Relaxed structures: GaAlB2P4

Biaxial strain was applied to GaAlB2P4 in the (001) plane. Positive strain is tensile. Indices refer to the conventional cell of the ordered crystal (Amm2). On the tetragonal axes of the simpler crystal in which Al and Ga aren't told apart, (001) is of the type {001}. The atoms and the rest of the lattice relaxed, so that the only stress is the imposed one.

GaAlB2P4 (Amm2), relaxed in PBEsol+D3(BJ) (GPAW):
{"group": "Amm2", "cell": {"a": 3.451, "b": 6.892, "c": 10.344}, "sites": [["Al", "2b", 0.5, 0, 0.0008], ["B", "4d", 0, 0.2495, 0.75], ["Ga", "2b", 0.5, 0, 0.4994], ["P", "2a", 0, 0, 0.1473], ["P", "2a", 0, 0, 0.6467], ["P", "4e", 0.5, 0.2477, 0.8529]]}

GaAlB2P4 (Amm2), relaxed in revM06 (VASP):
{"group": "Amm2", "cell": {"a": 3.47, "b": 6.942, "c": 10.363}, "sites": [["Al", "2b", 0.5, 0, 0.0004], ["B", "4d", 0, 0.2496, 0.75], ["Ga", "2b", 0.5, 0, 0.4996], ["P", "2a", 0, 0, 0.146], ["P", "2a", 0, 0, 0.6455], ["P", "4e", 0.5, 0.2486, 0.8542]]}

GaAlB2P4 (Amm2), -1% biaxial strain in the (001) plane, relaxed in HSE06 (our DFT code):
{"group": "Amm2", "cell": {"a": 3.448, "b": 6.89, "c": 10.43}, "sites": [["Al", "2b", 0.5, 0, 0.0005], ["B", "4d", 0, 0.2497, 0.75], ["Ga", "2b", 0.5, 0, 0.4997], ["P", "2a", 0, 0, 0.1465], ["P", "2a", 0, 0, 0.6454], ["P", "4e", 0.5, 0.2488, 0.854]]}

GaAlB2P4 (Amm2), -1% biaxial strain in the (001) plane, relaxed in PBEsol (VASP):
{"group": "Amm2", "cell": {"a": 3.438, "b": 6.868, "c": 10.42}, "sites": [["Al", "2b", 0.5, 0, 0.0007], ["B", "4d", 0, 0.2497, 0.75], ["Ga", "2b", 0.5, 0, 0.4995], ["P", "2a", 0, 0, 0.1473], ["P", "2a", 0, 0, 0.6453], ["P", "4e", 0.5, 0.2489, 0.8536]]}

GaAlB2P4 (Amm2), -1% biaxial strain in the (001) plane, relaxed in r2SCAN (our DFT code):
{"group": "Amm2", "cell": {"a": 3.456, "b": 6.906, "c": 10.427}, "sites": [["Al", "2b", 0.5, 0, 0.0006], ["B", "4d", 0, 0.2497, 0.75], ["Ga", "2b", 0.5, 0, 0.4995], ["P", "2a", 0, 0, 0.1461], ["P", "2a", 0, 0, 0.6445], ["P", "4e", 0.5, 0.2489, 0.8546]]}

GaAlB2P4 (Amm2), -1% biaxial strain in the (001) plane, relaxed in vdW-DF2 (VASP):
{"group": "Amm2", "cell": {"a": 3.53, "b": 7.054, "c": 10.601}, "sites": [["Al", "2b", 0.5, 0, 0.0006], ["B", "4d", 0, 0.2497, 0.75], ["Ga", "2b", 0.5, 0, 0.4995], ["P", "2a", 0, 0, 0.1446], ["P", "2a", 0, 0, 0.6453], ["P", "4e", 0.5, 0.2476, 0.855]]}

GaAlB2P4 (Amm2), -1% biaxial strain in the (001) plane, relaxed in revM06 (VASP):
{"group": "Amm2", "cell": {"a": 3.435, "b": 6.873, "c": 10.426}, "sites": [["Al", "2b", 0.5, 0, 0.0004], ["B", "4d", 0, 0.2497, 0.75], ["Ga", "2b", 0.5, 0, 0.4997], ["P", "2a", 0, 0, 0.1462], ["P", "2a", 0, 0, 0.6458], ["P", "4e", 0.5, 0.2486, 0.854]]}

GaAlB2P4 (Amm2), -2% biaxial strain in the (001) plane, relaxed in HSE06 (our DFT code):
{"group": "Amm2", "cell": {"a": 3.413, "b": 6.82, "c": 10.49}, "sites": [["Al", "2b", 0.5, 0, 0.0004], ["B", "4d", 0, 0.2498, 0.75], ["Ga", "2b", 0.5, 0, 0.4997], ["P", "2a", 0, 0, 0.1467], ["P", "2a", 0, 0, 0.6457], ["P", "4e", 0.5, 0.2488, 0.8537]]}

GaAlB2P4 (Amm2), -2% biaxial strain in the (001) plane, relaxed in PBEsol (VASP):
{"group": "Amm2", "cell": {"a": 3.403, "b": 6.798, "c": 10.485}, "sites": [["Al", "2b", 0.5, 0, 0.0007], ["B", "4d", 0, 0.2497, 0.75], ["Ga", "2b", 0.5, 0, 0.4995], ["P", "2a", 0, 0, 0.1474], ["P", "2a", 0, 0, 0.6456], ["P", "4e", 0.5, 0.2488, 0.8534]]}

GaAlB2P4 (Amm2), -2% biaxial strain in the (001) plane, relaxed in r2SCAN (our DFT code):
{"group": "Amm2", "cell": {"a": 3.421, "b": 6.837, "c": 10.487}, "sites": [["Al", "2b", 0.5, 0, 0.0006], ["B", "4d", 0, 0.2498, 0.75], ["Ga", "2b", 0.5, 0, 0.4996], ["P", "2a", 0, 0, 0.1463], ["P", "2a", 0, 0, 0.6449], ["P", "4e", 0.5, 0.2488, 0.8543]]}

GaAlB2P4 (Amm2), -2% biaxial strain in the (001) plane, relaxed in vdW-DF2 (VASP):
{"group": "Amm2", "cell": {"a": 3.495, "b": 6.983, "c": 10.656}, "sites": [["Al", "2b", 0.5, 0, 0.0006], ["B", "4d", 0, 0.2498, 0.75], ["Ga", "2b", 0.5, 0, 0.4996], ["P", "2a", 0, 0, 0.1448], ["P", "2a", 0, 0, 0.6456], ["P", "4e", 0.5, 0.2475, 0.8547]]}

GaAlB2P4 (Amm2), -2% biaxial strain in the (001) plane, relaxed in revM06 (VASP):
{"group": "Amm2", "cell": {"a": 3.401, "b": 6.803, "c": 10.487}, "sites": [["Al", "2b", 0.5, 0, 0.0003], ["B", "4d", 0, 0.2498, 0.75], ["Ga", "2b", 0.5, 0, 0.4998], ["P", "2a", 0, 0, 0.1464], ["P", "2a", 0, 0, 0.6461], ["P", "4e", 0.5, 0.2487, 0.8537]]}

GaAlB2P4 (Amm2), -3% biaxial strain in the (001) plane, relaxed in HSE06 (our DFT code):
{"group": "Amm2", "cell": {"a": 3.378, "b": 6.751, "c": 10.55}, "sites": [["Al", "2b", 0.5, 0, 0.0004], ["B", "4d", 0, 0.2499, 0.75], ["Ga", "2b", 0.5, 0, 0.4998], ["P", "2a", 0, 0, 0.1469], ["P", "2a", 0, 0, 0.646], ["P", "4e", 0.5, 0.2487, 0.8535]]}

GaAlB2P4 (Amm2), -3% biaxial strain in the (001) plane, relaxed in PBEsol (VASP):
{"group": "Amm2", "cell": {"a": 3.368, "b": 6.729, "c": 10.548}, "sites": [["Al", "2b", 0.5, 0, 0.0006], ["B", "4d", 0, 0.2498, 0.75], ["Ga", "2b", 0.5, 0, 0.4996], ["P", "2a", 0, 0, 0.1476], ["P", "2a", 0, 0, 0.6459], ["P", "4e", 0.5, 0.2487, 0.8531]]}

GaAlB2P4 (Amm2), -3% biaxial strain in the (001) plane, relaxed in r2SCAN (our DFT code):
{"group": "Amm2", "cell": {"a": 3.386, "b": 6.767, "c": 10.546}, "sites": [["Al", "2b", 0.5, 0, 0.0006], ["B", "4d", 0, 0.2498, 0.75], ["Ga", "2b", 0.5, 0, 0.4996], ["P", "2a", 0, 0, 0.1465], ["P", "2a", 0, 0, 0.6452], ["P", "4e", 0.5, 0.2487, 0.8541]]}

GaAlB2P4 (Amm2), -3% biaxial strain in the (001) plane, relaxed in PBEsol+D3(BJ) (GPAW):
{"group": "Amm2", "cell": {"a": 3.347, "b": 6.685, "c": 10.546}, "sites": [["Al", "2b", 0.5, 0, 0.0005], ["B", "4d", 0, 0.25, 0.75], ["Ga", "2b", 0.5, 0, 0.4997], ["P", "2a", 0, 0, 0.1476], ["P", "2a", 0, 0, 0.6478], ["P", "4e", 0.5, 0.2476, 0.8522]]}

GaAlB2P4 (Amm2), -3% biaxial strain in the (001) plane, relaxed in vdW-DF2 (VASP):
{"group": "Amm2", "cell": {"a": 3.459, "b": 6.911, "c": 10.711}, "sites": [["Al", "2b", 0.5, 0, 0.0005], ["B", "4d", 0, 0.25, 0.75], ["Ga", "2b", 0.5, 0, 0.4997], ["P", "2a", 0, 0, 0.145], ["P", "2a", 0, 0, 0.646], ["P", "4e", 0.5, 0.2476, 0.8544]]}

GaAlB2P4 (Amm2), -3% biaxial strain in the (001) plane, relaxed in revM06 (VASP):
{"group": "Amm2", "cell": {"a": 3.366, "b": 6.734, "c": 10.55}, "sites": [["Al", "2b", 0.5, 0, 0.0002], ["B", "4d", 0, 0.2499, 0.75], ["Ga", "2b", 0.5, 0, 0.4999], ["P", "2a", 0, 0, 0.1466], ["P", "2a", 0, 0, 0.6465], ["P", "4e", 0.5, 0.2487, 0.8534]]}

GaAlB2P4 (Amm2), -3% biaxial strain in the (001) plane, other dimensions held, relaxed in HSE06 (our DFT code):
{"group": "Amm2", "cell": {"a": 3.378, "b": 6.751, "c": 10.369}, "sites": [["Al", "2b", 0.5, 0, 0.0005], ["B", "4d", 0, 0.2497, 0.75], ["Ga", "2b", 0.5, 0, 0.4997], ["P", "2a", 0, 0, 0.147], ["P", "2a", 0, 0, 0.6459], ["P", "4e", 0.5, 0.2488, 0.8535]]}

GaAlB2P4 (Amm2), -3% biaxial strain in the (001) plane, other dimensions held, relaxed in PBEsol (VASP):
{"group": "Amm2", "cell": {"a": 3.368, "b": 6.729, "c": 10.355}, "sites": [["Al", "2b", 0.5, 0, 0.0007], ["B", "4d", 0, 0.2496, 0.75], ["Ga", "2b", 0.5, 0, 0.4995], ["P", "2a", 0, 0, 0.1478], ["P", "2a", 0, 0, 0.6458], ["P", "4e", 0.5, 0.2488, 0.8531]]}

GaAlB2P4 (Amm2), -3% biaxial strain in the (001) plane, other dimensions held, relaxed in r2SCAN (our DFT code):
{"group": "Amm2", "cell": {"a": 3.386, "b": 6.767, "c": 10.367}, "sites": [["Al", "2b", 0.5, 0, 0.0007], ["B", "4d", 0, 0.2497, 0.75], ["Ga", "2b", 0.5, 0, 0.4995], ["P", "2a", 0, 0, 0.1467], ["P", "2a", 0, 0, 0.645], ["P", "4e", 0.5, 0.2488, 0.8541]]}

GaAlB2P4 (Amm2), -3% biaxial strain in the (001) plane, other dimensions held, relaxed in vdW-DF2 (VASP):
{"group": "Amm2", "cell": {"a": 3.459, "b": 6.911, "c": 10.544}, "sites": [["Al", "2b", 0.5, 0, 0.0006], ["B", "4d", 0, 0.2499, 0.75], ["Ga", "2b", 0.5, 0, 0.4996], ["P", "2a", 0, 0, 0.1451], ["P", "2a", 0, 0, 0.6458], ["P", "4e", 0.5, 0.2476, 0.8545]]}

GaAlB2P4 (Amm2), -3% biaxial strain in the (001) plane, other dimensions held, relaxed in revM06 (VASP):
{"group": "Amm2", "cell": {"a": 3.366, "b": 6.734, "c": 10.363}, "sites": [["Al", "2b", 0.5, 0, 0.0003], ["B", "4d", 0, 0.2498, 0.75], ["Ga", "2b", 0.5, 0, 0.4998], ["P", "2a", 0, 0, 0.1467], ["P", "2a", 0, 0, 0.6464], ["P", "4e", 0.5, 0.2487, 0.8534]]}
